Relaxed structures: InGa2PAs2

Films of InGa2PAs2 with (11-20) faces were cut to different thicknesses. Each has the bulk's composition, and bare surfaces. Indices refer to the conventional cell of the ordered crystal (P3m1). The in-plane lattice was held at the bulk's, and all atoms relaxed.

The (11-20) surface of InGa2PAs2 (P3m1), 4.1 Å film, relaxed in PBE:
12
Lattice="10.1252 0 0 0 7.1151 0 0 0 15.054" pbc="T T F"
As 1.096 1.343 6.06
As 4.332 6.054 6.295
P 7.612 3.804 6.467
Ga 3.28 1.004 7.159
In 10.012 3.373 7.248
Ga 6.576 5.767 7.273
Ga 6.576 2.209 7.781
In 10.012 6.931 7.805
Ga 3.28 4.562 7.895
P 7.612 0.246 8.587
As 4.332 2.497 8.759
As 1.096 4.901 8.994

The (11-20) surface of InGa2PAs2 (P3m1), 6.2 Å film, relaxed in PBE:
18
Lattice="10.1252 0 0 0 7.1151 0 0 0 17.1079" pbc="T T F"
As 0.944 1.088 6.091
As 4.263 5.923 6.297
P 7.434 3.612 6.432
In 9.963 3.384 6.749
Ga 3.279 1.004 6.873
Ga 6.619 5.766 6.985
In 0.121 0.233 8.554
P 7.615 0.198 8.554
As 4.316 2.528 8.554
Ga 6.848 2.562 8.554
As 1.09 4.882 8.554
Ga 3.603 4.963 8.554
Ga 6.619 5.766 10.123
Ga 3.279 1.004 10.235
In 9.963 3.384 10.358
P 7.434 3.612 10.676
As 4.263 5.923 10.811
As 0.944 1.088 11.017

The (11-20) surface of InGa2PAs2 (P3m1), 8.2 Å film, relaxed in PBE:
24
Lattice="10.1252 0 0 0 7.1151 0 0 0 19.1619" pbc="T T F"
As 0.985 1.119 5.988
As 4.251 5.913 6.308
P 7.423 3.609 6.483
In 9.94 3.32 6.842
Ga 3.26 0.97 6.957
Ga 6.563 5.727 7.127
In 0.044 0.13 8.308
Ga 6.816 2.484 8.507
Ga 3.504 4.86 8.45
P 7.577 0.143 8.62
As 4.302 2.477 8.613
As 1.022 4.823 8.608
P 7.577 3.7 10.542
As 4.302 6.035 10.548
As 1.022 1.265 10.553
Ga 3.504 1.302 10.712
Ga 6.816 6.042 10.655
In 0.044 3.688 10.854
Ga 6.563 2.17 12.035
Ga 3.26 4.527 12.205
In 9.94 6.878 12.32
P 7.423 0.051 12.679
As 4.251 2.355 12.854
As 0.985 4.677 13.174

The (11-20) surface of InGa2PAs2 (P3m1), 10.3 Å film, relaxed in PBE:
30
Lattice="10.1252 0 0 0 7.1151 0 0 0 21.2158" pbc="T T F"
As 0.952 1.058 5.992
As 4.249 5.89 6.33
P 7.39 3.581 6.526
In 9.915 3.279 6.767
Ga 3.236 0.945 6.938
Ga 6.555 5.712 7.144
In 0.038 0.121 8.357
As 1.039 4.817 8.466
Ga 3.527 4.853 8.499
P 7.575 0.141 8.632
As 4.285 2.463 8.581
Ga 6.794 2.48 8.579
As 0.966 1.217 10.608
Ga 3.447 1.26 10.608
P 7.515 3.647 10.608
In 10.117 3.666 10.608
As 4.305 6.006 10.608
Ga 6.826 6.02 10.608
P 7.575 0.141 12.583
As 4.285 2.463 12.635
Ga 6.794 2.48 12.637
As 1.039 4.817 12.75
Ga 3.527 4.853 12.716
In 0.038 0.121 12.859
Ga 6.555 5.712 14.071
Ga 3.236 0.945 14.278
In 9.915 3.279 14.449
P 7.39 3.581 14.69
As 4.249 5.89 14.885
As 0.952 1.058 15.224
